Relaxed structures: Si2N2O

A uniaxial stress strained Si2N2O along [100]. Positive strain is tensile. The atoms and the rest of the lattice relaxed, so that the only stress is the imposed one.

Si2N2O (Cmc21), -2.4% uniaxial strain along [100], relaxed in LDA (VASP):
{"group": "Cmc2_1", "cell": {"a": 8.674, "b": 5.533, "c": 4.857}, "sites": [["N", "8b", 0.2172, 0.124, 0.8827], ["O", "4a", 0, 0.2159, 0.2858], ["Si", "8b", 0.1786, 0.1495, 0.228]]}

Si2N2O (Cmc21), -1.2% uniaxial strain along [100], relaxed in LDA (VASP):
{"group": "Cmc2_1", "cell": {"a": 8.78, "b": 5.515, "c": 4.851}, "sites": [["N", "8b", 0.2181, 0.1238, 0.8835], ["O", "4a", 0, 0.2126, 0.2834], ["Si", "8b", 0.1778, 0.1501, 0.2285]]}

Si2N2O (Cmc21), +1.2% uniaxial strain along [100], relaxed in LDA (VASP):
{"group": "Cmc2_1", "cell": {"a": 8.994, "b": 5.474, "c": 4.837}, "sites": [["N", "8b", 0.219, 0.1238, 0.8846], ["O", "4a", 0, 0.2081, 0.2793], ["Si", "8b", 0.176, 0.1516, 0.2294]]}

Si2N2O (Cmc21), +2.4% uniaxial strain along [100], relaxed in LDA (VASP):
{"group": "Cmc2_1", "cell": {"a": 9.1, "b": 5.451, "c": 4.829}, "sites": [["N", "8b", 0.219, 0.1239, 0.8849], ["O", "4a", 0, 0.2067, 0.2777], ["Si", "8b", 0.1751, 0.1526, 0.2299]]}

Si2N2O (Cmc21), +2.4% uniaxial strain along [100], other dimensions held, relaxed in LDA (VASP):
{"group": "Cmc2_1", "cell": {"a": 9.1, "b": 5.495, "c": 4.845}, "sites": [["N", "8b", 0.221, 0.1232, 0.886], ["O", "4a", 0, 0.2006, 0.2751], ["Si", "8b", 0.1759, 0.151, 0.2301]]}
